Relaxed structures: Ta4MoSi3C8

One point defect at a time was put into Ta4MoSi3C8: C vacancy (site 1 of 8); C vacancy (site 4 of 8); Si vacancy (site 2 of 3). The perfect cell has 48 atoms. Its lattice was held, and the atoms relaxed.

Ta4MoSi3C8 (P3m1), relaxed in r2SCAN+SOC:
{"group": "P3m1", "cell": {"a": 3.221, "c": 22.359}, "sites": [["C", "1a", 0, 0, 0.1258], ["C", "1a", 0, 0, 0.6353], ["C", "1b", "1/3", "2/3", 0.37], ["C", "1b", "1/3", "2/3", 0.8813], ["C", "1c", "2/3", "1/3", 0.2371], ["C", "1c", "2/3", "1/3", 0.5019], ["C", "1c", "2/3", "1/3", 0.7466], ["C", "1c", "2/3", "1/3", 0.993], ["Mo", "1a", 0, 0, 0.0309], ["Si", "1c", "2/3", "1/3", 0.1509], ["Si", "1c", "2/3", "1/3", 0.6599], ["Si", "1c", "2/3", "1/3", 0.9068], ["Ta", "1a", 0, 0, 0.5378], ["Ta", "1b", "1/3", "2/3", 0.278], ["Ta", "1b", "1/3", "2/3", 0.785], ["Ta", "1c", "2/3", "1/3", 0.4079]]}

A neutral C vacancy (site 1 of 8) in Ta4MoSi3C8 (P3m1), 48-atom cell, relaxed in r2SCAN:
{"group": "P31m", "cell": {"a": 5.581, "c": 22.346}, "sites": [["C", "1a", 0, 0, 0.1264], ["C", "2b", "1/3", "2/3", 0.1263], ["C", "2b", "1/3", "2/3", 0.6338], ["C", "3c", 0, 0.3302, 0.3738], ["C", "3c", 0, 0.3331, 0.8774], ["C", "3c", 0, 0.6669, 0.991], ["C", "3c", 0, 0.6669, 0.2395], ["C", "3c", 0, 0.6721, 0.7406], ["C", "3c", 0, 0.6859, 0.5076], ["Mo", "1a", 0, 0, 0.03], ["Mo", "2b", "1/3", "2/3", 0.0298], ["Si", "3c", 0, 0.6648, 0.652], ["Si", "3c", 0, 0.6666, 0.1517], ["Si", "3c", 0, 0.6666, 0.9032], ["Ta", "1a", 0, 0, 0.5614], ["Ta", "2b", "1/3", "2/3", 0.539], ["Ta", "3c", 0, 0.3332, 0.2809], ["Ta", "3c", 0, 0.3364, 0.7796], ["Ta", "3c", 0, 0.6644, 0.4136]]}

A neutral C vacancy (site 1 of 8) in Ta4MoSi3C8 (P3m1), 48-atom cell, relaxed in PBEsol:
{"group": "P31m", "cell": {"a": 5.551, "c": 22.317}, "sites": [["C", "1a", 0, 0, 0.1259], ["C", "2b", "1/3", "2/3", 0.1257], ["C", "2b", "1/3", "2/3", 0.6334], ["C", "3c", 0, 0.3286, 0.3736], ["C", "3c", 0, 0.3332, 0.8776], ["C", "3c", 0, 0.6667, 0.2389], ["C", "3c", 0, 0.6669, 0.9913], ["C", "3c", 0, 0.6712, 0.7405], ["C", "3c", 0, 0.6899, 0.5075], ["Mo", "1a", 0, 0, 0.0304], ["Mo", "2b", "1/3", "2/3", 0.0302], ["Si", "3c", 0, 0.6659, 0.6524], ["Si", "3c", 0, 0.6665, 0.1514], ["Si", "3c", 0, 0.6666, 0.9033], ["Ta", "1a", 0, 0, 0.5613], ["Ta", "2b", "1/3", "2/3", 0.5385], ["Ta", "3c", 0, 0.3329, 0.2811], ["Ta", "3c", 0, 0.3354, 0.7804], ["Ta", "3c", 0, 0.6627, 0.4139]]}

A neutral C vacancy (site 1 of 8) in Ta4MoSi3C8 (P3m1), 48-atom cell, relaxed in r2SCAN+SOC:
{"group": "P31m", "cell": {"a": 5.578, "c": 22.359}, "sites": [["C", "1a", 0, 0, 0.1265], ["C", "2b", "1/3", "2/3", 0.1264], ["C", "2b", "1/3", "2/3", 0.6336], ["C", "3c", 0, 0.3299, 0.3738], ["C", "3c", 0, 0.3331, 0.8774], ["C", "3c", 0, 0.6668, 0.2395], ["C", "3c", 0, 0.6669, 0.991], ["C", "3c", 0, 0.6719, 0.7405], ["C", "3c", 0, 0.6865, 0.5076], ["Mo", "1a", 0, 0, 0.03], ["Mo", "2b", "1/3", "2/3", 0.0299], ["Si", "3c", 0, 0.6646, 0.652], ["Si", "3c", 0, 0.6666, 0.1518], ["Si", "3c", 0, 0.6666, 0.9032], ["Ta", "1a", 0, 0, 0.5615], ["Ta", "2b", "1/3", "2/3", 0.5387], ["Ta", "3c", 0, 0.3331, 0.281], ["Ta", "3c", 0, 0.3362, 0.7796], ["Ta", "3c", 0, 0.6641, 0.4137]]}

A neutral C vacancy (site 4 of 8) in Ta4MoSi3C8 (P3m1), 48-atom cell, relaxed in r2SCAN:
{"group": "P31m", "cell": {"a": 5.581, "c": 22.346}, "sites": [["C", "1a", 0, 0, 0.2359], ["C", "1a", 0, 0, 0.5028], ["C", "1a", 0, 0, 0.747], ["C", "2b", "1/3", "2/3", 0.2342], ["C", "2b", "1/3", "2/3", 0.5014], ["C", "2b", "1/3", "2/3", 0.749], ["C", "2b", "1/3", "2/3", 0.9957], ["C", "3c", 0, 0.3339, 0.6364], ["C", "3c", 0, 0.3361, 0.1232], ["C", "3c", 0, 0.6618, 0.8832], ["C", "3c", 0, 0.6694, 0.3685], ["Mo", "3c", 0, 0.3065, 0.0296], ["Si", "1a", 0, 0, 0.1444], ["Si", "1a", 0, 0, 0.6609], ["Si", "1a", 0, 0, 0.9104], ["Si", "2b", "1/3", "2/3", 0.1483], ["Si", "2b", "1/3", "2/3", 0.6615], ["Si", "2b", "1/3", "2/3", 0.91], ["Ta", "1a", 0, 0, 0.4083], ["Ta", "2b", "1/3", "2/3", 0.4065], ["Ta", "3c", 0, 0.3349, 0.5379], ["Ta", "3c", 0, 0.6659, 0.2759], ["Ta", "3c", 0, 0.6694, 0.7881]]}

A neutral C vacancy (site 4 of 8) in Ta4MoSi3C8 (P3m1), 48-atom cell, relaxed in PBEsol:
{"group": "P31m", "cell": {"a": 5.551, "c": 22.317}, "sites": [["C", "1a", 0, 0, 0.235], ["C", "1a", 0, 0, 0.5027], ["C", "1a", 0, 0, 0.7473], ["C", "2b", "1/3", "2/3", 0.2335], ["C", "2b", "1/3", "2/3", 0.5012], ["C", "2b", "1/3", "2/3", 0.7491], ["C", "2b", "1/3", "2/3", 0.9963], ["C", "3c", 0, 0.3339, 0.6363], ["C", "3c", 0, 0.3354, 0.1221], ["C", "3c", 0, 0.6632, 0.8838], ["C", "3c", 0, 0.6695, 0.3684], ["Mo", "3c", 0, 0.306, 0.0292], ["Si", "1a", 0, 0, 0.1446], ["Si", "1a", 0, 0, 0.6608], ["Si", "1a", 0, 0, 0.9121], ["Si", "2b", "1/3", "2/3", 0.1475], ["Si", "2b", "1/3", "2/3", 0.6614], ["Si", "2b", "1/3", "2/3", 0.9099], ["Ta", "1a", 0, 0, 0.4085], ["Ta", "2b", "1/3", "2/3", 0.4066], ["Ta", "3c", 0, 0.335, 0.5384], ["Ta", "3c", 0, 0.6659, 0.2759], ["Ta", "3c", 0, 0.6692, 0.7889]]}

A neutral C vacancy (site 4 of 8) in Ta4MoSi3C8 (P3m1), 48-atom cell, relaxed in r2SCAN+SOC:
{"group": "P31m", "cell": {"a": 5.578, "c": 22.359}, "sites": [["C", "1a", 0, 0, 0.2359], ["C", "1a", 0, 0, 0.5026], ["C", "1a", 0, 0, 0.7469], ["C", "2b", "1/3", "2/3", 0.2343], ["C", "2b", "1/3", "2/3", 0.5014], ["C", "2b", "1/3", "2/3", 0.7489], ["C", "2b", "1/3", "2/3", 0.9956], ["C", "3c", 0, 0.3339, 0.6362], ["C", "3c", 0, 0.3362, 0.1232], ["C", "3c", 0, 0.6619, 0.8831], ["C", "3c", 0, 0.669, 0.3686], ["Mo", "3c", 0, 0.3071, 0.0297], ["Si", "1a", 0, 0, 0.1443], ["Si", "1a", 0, 0, 0.6608], ["Si", "1a", 0, 0, 0.9103], ["Si", "2b", "1/3", "2/3", 0.1484], ["Si", "2b", "1/3", "2/3", 0.6614], ["Si", "2b", "1/3", "2/3", 0.9099], ["Ta", "1a", 0, 0, 0.4082], ["Ta", "2b", "1/3", "2/3", 0.4067], ["Ta", "3c", 0, 0.3346, 0.5379], ["Ta", "3c", 0, 0.6661, 0.2761], ["Ta", "3c", 0, 0.6693, 0.7881]]}

A neutral Si vacancy (site 2 of 3) in Ta4MoSi3C8 (P3m1), 48-atom cell, relaxed in r2SCAN:
{"group": "P31m", "cell": {"a": 5.581, "c": 22.346}, "sites": [["C", "1a", 0, 0, 0.0049], ["C", "1a", 0, 0, 0.2371], ["C", "1a", 0, 0, 0.503], ["C", "1a", 0, 0, 0.749], ["C", "2b", "1/3", "2/3", 0.2373], ["C", "2b", "1/3", "2/3", 0.503], ["C", "2b", "1/3", "2/3", 0.7459], ["C", "2b", "1/3", "2/3", 0.9897], ["C", "3c", 0, 0.332, 0.636], ["C", "3c", 0, 0.3343, 0.1259], ["C", "3c", 0, 0.5938, 0.8734], ["C", "3c", 0, 0.6668, 0.3703], ["Mo", "3c", 0, 0.3379, 0.0306], ["Si", "1a", 0, 0, 0.1508], ["Si", "1a", 0, 0, 0.6624], ["Si", "2b", "1/3", "2/3", 0.1506], ["Si", "2b", "1/3", "2/3", 0.661], ["Si", "2b", "1/3", "2/3", 0.9039], ["Ta", "1a", 0, 0, 0.4088], ["Ta", "2b", "1/3", "2/3", 0.4087], ["Ta", "3c", 0, 0.3331, 0.5387], ["Ta", "3c", 0, 0.6646, 0.7875], ["Ta", "3c", 0, 0.6664, 0.2781]]}

A neutral Si vacancy (site 2 of 3) in Ta4MoSi3C8 (P3m1), 48-atom cell, relaxed in PBEsol:
{"group": "P31m", "cell": {"a": 5.551, "c": 22.317}, "sites": [["C", "1a", 0, 0, 0.0047], ["C", "1a", 0, 0, 0.2368], ["C", "1a", 0, 0, 0.5027], ["C", "1a", 0, 0, 0.748], ["C", "2b", "1/3", "2/3", 0.237], ["C", "2b", "1/3", "2/3", 0.5026], ["C", "2b", "1/3", "2/3", 0.7455], ["C", "2b", "1/3", "2/3", 0.9904], ["C", "3c", 0, 0.332, 0.6355], ["C", "3c", 0, 0.334, 0.1257], ["C", "3c", 0, 0.597, 0.8738], ["C", "3c", 0, 0.6667, 0.3704], ["Mo", "3c", 0, 0.3384, 0.0313], ["Si", "1a", 0, 0, 0.1508], ["Si", "1a", 0, 0, 0.6616], ["Si", "2b", "1/3", "2/3", 0.1505], ["Si", "2b", "1/3", "2/3", 0.6603], ["Si", "2b", "1/3", "2/3", 0.9047], ["Ta", "1a", 0, 0, 0.4088], ["Ta", "2b", "1/3", "2/3", 0.4088], ["Ta", "3c", 0, 0.3332, 0.5389], ["Ta", "3c", 0, 0.6652, 0.7873], ["Ta", "3c", 0, 0.6664, 0.2785]]}

A neutral Si vacancy (site 2 of 3) in Ta4MoSi3C8 (P3m1), 48-atom cell, relaxed in r2SCAN+SOC:
{"group": "P31m", "cell": {"a": 5.578, "c": 22.359}, "sites": [["C", "1a", 0, 0, 0.005], ["C", "1a", 0, 0, 0.2371], ["C", "1a", 0, 0, 0.5029], ["C", "1a", 0, 0, 0.7489], ["C", "2b", "1/3", "2/3", 0.2373], ["C", "2b", "1/3", "2/3", 0.5029], ["C", "2b", "1/3", "2/3", 0.7457], ["C", "2b", "1/3", "2/3", 0.9898], ["C", "3c", 0, 0.3319, 0.6358], ["C", "3c", 0, 0.3344, 0.126], ["C", "3c", 0, 0.5917, 0.8732], ["C", "3c", 0, 0.6667, 0.3703], ["Mo", "3c", 0, 0.3381, 0.0307], ["Si", "1a", 0, 0, 0.1509], ["Si", "1a", 0, 0, 0.6623], ["Si", "2b", "1/3", "2/3", 0.1508], ["Si", "2b", "1/3", "2/3", 0.6608], ["Si", "2b", "1/3", "2/3", 0.904], ["Ta", "1a", 0, 0, 0.4088], ["Ta", "2b", "1/3", "2/3", 0.4088], ["Ta", "3c", 0, 0.3331, 0.5386], ["Ta", "3c", 0, 0.6645, 0.7874], ["Ta", "3c", 0, 0.6665, 0.2783]]}
